Relaxed structures: ScBiO3

In ScBiO3, one Sc atom in 6 was replaced by Ti, Sn or Hf. All runs used one cell of 30 atoms, in which the atoms and the lattice relaxed.

Ti substituting for Sc in ScBiO3 (R3c), 1 in 6, spin-polarized, relaxed in PBEsol (VASP):
30
Lattice="-5.7108 0 0 -2.8554 4.9457 0 0 0 -14.095" pbc="T T T"
Bi 0 0 -14.04
Sc -2.855 1.649 -13.279
O -4.165 0.375 -12.326
O -1.098 1.151 -12.326
O -3.304 3.419 -12.326
Bi -5.711 3.297 -11.818
Ti 0 0 -10.96
O -5.295 1.703 -10.105
O -7.3 3.734 -10.105
O -4.538 4.455 -10.105
Bi -2.855 1.649 -9.424
Sc -5.711 3.297 -8.685
O -3.338 0.124 -7.777
O -1.294 1.993 -7.777
O -3.935 2.828 -7.777
Bi 0 0 -7.103
Sc -2.855 1.649 -6.293
O -1.575 0.327 -5.4
O -4.64 1.201 -5.4
O -2.351 3.418 -5.4
Bi -5.711 3.297 -4.688
Sc 0 0 -3.948
O -6.211 1.764 -3.01
O -4.133 3.631 -3.01
O -6.789 4.497 -3.01
Bi -2.855 1.649 -2.321
Sc -5.711 3.297 -1.556
O -2.361 0.116 -0.623
O -4.43 1.987 -0.623
O -1.775 2.843 -0.623

Sn substituting for Sc in ScBiO3 (R3c), 1 in 6, relaxed in PBEsol (VASP):
30
Lattice="-5.7412 0 0 -2.8706 4.972 0 0 0 -14.2858" pbc="T T T"
Sc -2.871 1.657 -13.525
O -4.194 0.372 -12.593
O -1.095 1.154 -12.593
O -3.323 3.446 -12.593
Bi -5.741 3.315 -11.931
Sn 0 0 -11.173
O -5.291 1.776 -10.234
O -7.299 3.694 -10.234
O -4.633 4.474 -10.234
Bi -2.871 1.657 -9.464
Sc -5.741 3.315 -8.712
O -3.335 0.112 -7.814
O -1.3 2.028 -7.814
O -3.977 2.832 -7.814
Bi 0 0 -7.098
Sc -2.871 1.657 -6.338
O -1.574 0.348 -5.431
O -4.653 1.189 -5.431
O -2.385 3.435 -5.431
Bi -5.741 3.315 -4.736
Sc 0 0 -3.969
O -6.236 1.776 -3.049
O -4.161 3.655 -3.049
O -6.826 4.513 -3.049
Bi -2.871 1.657 -2.381
Sc -5.741 3.315 -1.606
O -2.379 0.119 -0.673
O -4.448 2.001 -0.673
O -1.784 2.852 -0.673
Bi 0 0 -0.107

Hf substituting for Sc in ScBiO3 (R3c), 1 in 6, relaxed in PBEsol (VASP):
30
Lattice="-5.7408 0 0 -2.8704 4.9716 0 0 0 -14.2793" pbc="T T T"
Sc -2.87 1.657 -13.512
O -4.181 0.357 -12.579
O -1.089 1.172 -12.579
O -3.341 3.443 -12.579
Bi -5.741 3.314 -11.947
Hf 0 0 -11.163
O -5.337 1.753 -10.225
O -7.295 3.746 -10.225
O -4.59 4.445 -10.225
Bi -2.87 1.657 -9.441
Sc -5.741 3.314 -8.737
O -3.314 0.117 -7.826
O -1.314 2.043 -7.826
O -3.983 2.812 -7.826
Bi 0 0 -7.088
Sc -2.87 1.657 -6.331
O -1.567 0.359 -5.432
O -4.647 1.177 -5.432
O -2.398 3.435 -5.432
Bi -5.741 3.314 -4.732
Sc 0 0 -3.963
O -6.231 1.775 -3.045
O -4.163 3.659 -3.045
O -6.828 4.509 -3.045
Bi -2.87 1.657 -2.38
Sc -5.741 3.314 -1.601
O -2.372 0.116 -0.666
O -4.454 1.997 -0.666
O -1.785 2.859 -0.666
Bi 0 0 -0.118
